Computed properties of Ag3CuAl4Te8 (P-4)

This crystal was derived from Ag3CuIn4Te8 (P-4) by replacing In by Al.

The geometry is from r2SCAN (VASP, 500 eV cutoff) under symmetry constraints. Single-point runs followed with the hybrid HSE06 (VASP). Values from PBEsol (VASP) follow a separate relaxation.

Computing times, on virtual CPUs of a shared AMD EPYC server
Method | k-points | One run
r2SCAN (VASP) | 4×4×2 | not given
r2SCAN (GPAW) | 4×4×2 | 8.9 min on 8 CPUs
PBEsol (VASP) | 4×4×2 | not given
B1WC (VASP) | 2×2×1 | not given
HSE06 (VASP) | 2×2×1 | not given
One run is the wall time to compute the 16-atom cell from scratch, at fixed geometry with those k-points, plus any analysis of its bands, orbitals and charges, which differs between methods.

Spin-orbit coupling is left out of the properties listed below, though the crystal holds Te.

The crystal is tetragonal (P-4). Its primitive cell in extended XYZ format, in Å:
16
Lattice="6.2725 0 0 0 6.2725 0 0 0 12.1289" pbc="T T T"
Cu 3.136 3.136 6.064
Ag 0 0 0
Ag 0 3.136 3.102
Ag 3.136 0 9.027
Al 0 0 6.064
Al 3.136 3.136 0
Al 0 3.136 9.052
Al 3.136 0 3.077
Te 1.687 1.566 1.541
Te 1.566 4.586 10.588
Te 4.586 4.706 1.541
Te 4.706 1.687 10.588
Te 1.644 4.762 4.642
Te 4.762 4.629 7.487
Te 4.629 1.511 4.642
Te 1.511 1.644 7.487

Al has 4 Te at 2.63 to 2.65 Å; Cu has 4 Te at 2.63 Å; Ag has 4 Te at 2.77 to 2.78 Å.

Property | r2SCAN | HSE06 | PBEsol
Band gap (eV) | 1.61 | 2.08 | 1.07
Formation energy (eV/atom) | −0.430 | n/a | −0.289
Volume per atom (Å³) | 29.83 | n/a | 29.14
Harmonic-mean electron mass (m_e) | 0.140 | n/a | 0.102
Harmonic-mean hole mass (m_e) | 0.34 | n/a | 0.24

In r2SCAN the gap is direct; the valence edge is mainly Te p and Cu d; the conduction edge is mainly Te s and Al s.

At 0 K, the machine-learned potential PET-OMat-S+D3(BJ) finds no imaginary vibration in a supercell of 64 atoms.